Relaxed structures: WMo2N3

In WMo2N3, every W atom was replaced by Cr, Nb or Hf. Each began in the structure of WMo2N3, and the atoms and the lattice relaxed within its symmetry.

WMo2N3 (P-3m1), unstable to distortion according to a learned potential, relaxed in LDA (SIESTA):
{"group": "P-3m1", "cell": {"a": 2.821, "c": 16.959}, "sites": [["Mo", "1a", 0, 0, 0], ["Mo", "1b", 0, 0, 0.5], ["Mo", "2c", 0, 0, 0.1655], ["N", "2d", "1/3", "2/3", 0.2502], ["N", "2d", "1/3", "2/3", 0.5841], ["N", "2d", "1/3", "2/3", 0.9169], ["W", "2c", 0, 0, 0.3328]]}

CrMo2N3 (P-3m1), unstable to distortion according to a learned potential, relaxed in r2SCAN (VASP):
{"group": "P-3m1", "cell": {"a": 2.814, "c": 16.435}, "sites": [["Cr", "2c", 0, 0, 0.3368], ["Mo", "1a", 0, 0, 0], ["Mo", "1b", 0, 0, 0.5], ["Mo", "2c", 0, 0, 0.1747], ["N", "2d", "1/3", "2/3", 0.2618], ["N", "2d", "1/3", "2/3", 0.5874], ["N", "2d", "1/3", "2/3", 0.9125]]}

CrMo2N3 (P-3m1), unstable to distortion according to a learned potential, relaxed in LDA (SIESTA):
{"group": "P-3m1", "cell": {"a": 2.779, "c": 16.275}, "sites": [["Cr", "2c", 0, 0, 0.3368], ["Mo", "1a", 0, 0, 0], ["Mo", "1b", 0, 0, 0.5], ["Mo", "2c", 0, 0, 0.1747], ["N", "2d", "1/3", "2/3", 0.2624], ["N", "2d", "1/3", "2/3", 0.5877], ["N", "2d", "1/3", "2/3", 0.9124]]}

NbMo2N3 (P-3m1), unstable to distortion according to a learned potential, relaxed in PBEsol (VASP):
{"group": "P-3m1", "cell": {"a": 2.856, "c": 17.077}, "sites": [["Mo", "1a", 0, 0, 0], ["Mo", "1b", 0, 0, 0.5], ["Mo", "2c", 0, 0, 0.1645], ["N", "2d", "1/3", "2/3", 0.2465], ["N", "2d", "1/3", "2/3", 0.5824], ["N", "2d", "1/3", "2/3", 0.9178], ["Nb", "2c", 0, 0, 0.3322]]}

NbMo2N3 (P-3m1), unstable to distortion according to a learned potential, relaxed in LDA (SIESTA):
{"group": "P-3m1", "cell": {"a": 2.847, "c": 17.017}, "sites": [["Mo", "1a", 0, 0, 0], ["Mo", "1b", 0, 0, 0.5], ["Mo", "2c", 0, 0, 0.1644], ["N", "2d", "1/3", "2/3", 0.2463], ["N", "2d", "1/3", "2/3", 0.5823], ["N", "2d", "1/3", "2/3", 0.9178], ["Nb", "2c", 0, 0, 0.3322]]}

HfMo2N3 (P-3m1), unstable to distortion according to a learned potential, relaxed in r2SCAN (VASP):
{"group": "P-3m1", "cell": {"a": 2.922, "c": 17.18}, "sites": [["Hf", "2c", 0, 0, 0.3315], ["Mo", "1a", 0, 0, 0], ["Mo", "1b", 0, 0, 0.5], ["Mo", "2c", 0, 0, 0.1627], ["N", "2d", "1/3", "2/3", 0.2459], ["N", "2d", "1/3", "2/3", 0.5831], ["N", "2d", "1/3", "2/3", 0.9192]]}

HfMo2N3 (P-3m1), unstable to distortion according to a learned potential, relaxed in LDA (SIESTA):
{"group": "P-3m1", "cell": {"a": 2.878, "c": 17.084}, "sites": [["Hf", "2c", 0, 0, 0.3315], ["Mo", "1a", 0, 0, 0], ["Mo", "1b", 0, 0, 0.5], ["Mo", "2c", 0, 0, 0.1628], ["N", "2d", "1/3", "2/3", 0.2441], ["N", "2d", "1/3", "2/3", 0.5817], ["N", "2d", "1/3", "2/3", 0.9191]]}

CrMo2N3 (P-3m1), held on the lattice of WMo2N3, relaxed in PBEsol (VASP) (doubtful):
{"group": "P-3m1", "cell": {"a": 2.833, "c": 17.03}, "sites": [["Cr", "2c", 0, 0, 0.3367], ["Mo", "1a", 0, 0, 0], ["Mo", "1b", 0, 0, 0.5], ["Mo", "2c", 0, 0, 0.1743], ["N", "2d", "1/3", "2/3", 0.2612], ["N", "2d", "1/3", "2/3", 0.587], ["N", "2d", "1/3", "2/3", 0.9127]]}

CrMo2N3 (P-3m1), held on the lattice of WMo2N3, relaxed in r2SCAN (VASP) (doubtful):
{"group": "P-3m1", "cell": {"a": 2.849, "c": 17.158}, "sites": [["Cr", "2c", 0, 0, 0.3367], ["Mo", "1a", 0, 0, 0], ["Mo", "1b", 0, 0, 0.5], ["Mo", "2c", 0, 0, 0.1747], ["N", "2d", "1/3", "2/3", 0.2616], ["N", "2d", "1/3", "2/3", 0.587], ["N", "2d", "1/3", "2/3", 0.9125]]}

CrMo2N3 (P-3m1), held on the lattice of WMo2N3, relaxed in LDA (SIESTA) (doubtful):
{"group": "P-3m1", "cell": {"a": 2.821, "c": 16.959}, "sites": [["Cr", "2c", 0, 0, 0.3367], ["Mo", "1a", 0, 0, 0], ["Mo", "1b", 0, 0, 0.5], ["Mo", "2c", 0, 0, 0.1744], ["N", "2d", "1/3", "2/3", 0.262], ["N", "2d", "1/3", "2/3", 0.5872], ["N", "2d", "1/3", "2/3", 0.9125]]}
